Relaxed structures: Mn2CoGe

In Mn2CoGe, one Co atom in 8 was replaced by Ru or Rh. All runs used one cell of 32 atoms, in which the atoms and the lattice relaxed.

Ru substituting for Co in Mn2CoGe (F-43m), 1 in 8, spin-polarized, relaxed in r2SCAN (doubtful):
{"group": "F-43m", "cell": {"a": 11.842}, "sites": [["Co", "4c", 0.25, 0.25, 0.25], ["Co", "24f", 0, 0, 0.2526], ["Ge", "16e", 0.1213, 0.1213, 0.8787], ["Ge", "16e", 0.126, 0.126, 0.374], ["Mn", "4a", 0, 0, 0], ["Mn", "4b", 0, 0, 0.5], ["Mn", "16e", 0.1175, 0.1175, 0.6175], ["Mn", "16e", 0.1241, 0.1241, 0.1241], ["Mn", "24g", 0.0057, 0.25, 0.75], ["Ru", "4d", 0.25, 0.25, 0.75]]}

Ru substituting for Co in Mn2CoGe (F-43m), 1 in 8, spin-polarized, relaxed in PBEsol (doubtful):
{"group": "F-43m", "cell": {"a": 11.338}, "sites": [["Co", "4c", 0.25, 0.25, 0.25], ["Co", "24f", 0, 0, 0.2507], ["Ge", "16e", 0.1225, 0.1225, 0.8775], ["Ge", "16e", 0.1259, 0.1259, 0.3741], ["Mn", "4a", 0, 0, 0], ["Mn", "4b", 0, 0, 0.5], ["Mn", "16e", 0.1223, 0.1223, 0.6223], ["Mn", "16e", 0.1254, 0.1254, 0.1254], ["Mn", "24g", 0.0007, 0.25, 0.25], ["Ru", "4d", 0.25, 0.25, 0.75]]}

Rh substituting for Co in Mn2CoGe (F-43m), 1 in 8, spin-polarized, relaxed in r2SCAN (doubtful):
{"group": "F-43m", "cell": {"a": 11.86}, "sites": [["Co", "4c", 0.25, 0.25, 0.25], ["Co", "24f", 0, 0, 0.2523], ["Ge", "16e", 0.1214, 0.1214, 0.8786], ["Ge", "16e", 0.1249, 0.1249, 0.3751], ["Mn", "4a", 0, 0, 0], ["Mn", "4b", 0, 0, 0.5], ["Mn", "16e", 0.1182, 0.1182, 0.6182], ["Mn", "16e", 0.1235, 0.1235, 0.1235], ["Mn", "24g", 0.003, 0.25, 0.75], ["Rh", "4d", 0.25, 0.25, 0.75]]}

Rh substituting for Co in Mn2CoGe (F-43m), 1 in 8, spin-polarized, relaxed in PBEsol (doubtful):
{"group": "F-43m", "cell": {"a": 11.344}, "sites": [["Co", "4c", 0.25, 0.25, 0.25], ["Co", "24f", 0, 0, 0.2509], ["Ge", "16e", 0.1218, 0.1218, 0.8782], ["Ge", "16e", 0.1266, 0.1266, 0.3734], ["Mn", "4a", 0, 0, 0], ["Mn", "4b", 0, 0, 0.5], ["Mn", "16e", 0.1216, 0.1216, 0.6216], ["Mn", "16e", 0.1252, 0.1252, 0.1252], ["Mn", "24g", 0.0003, 0.25, 0.75], ["Rh", "4d", 0.25, 0.25, 0.75]]}
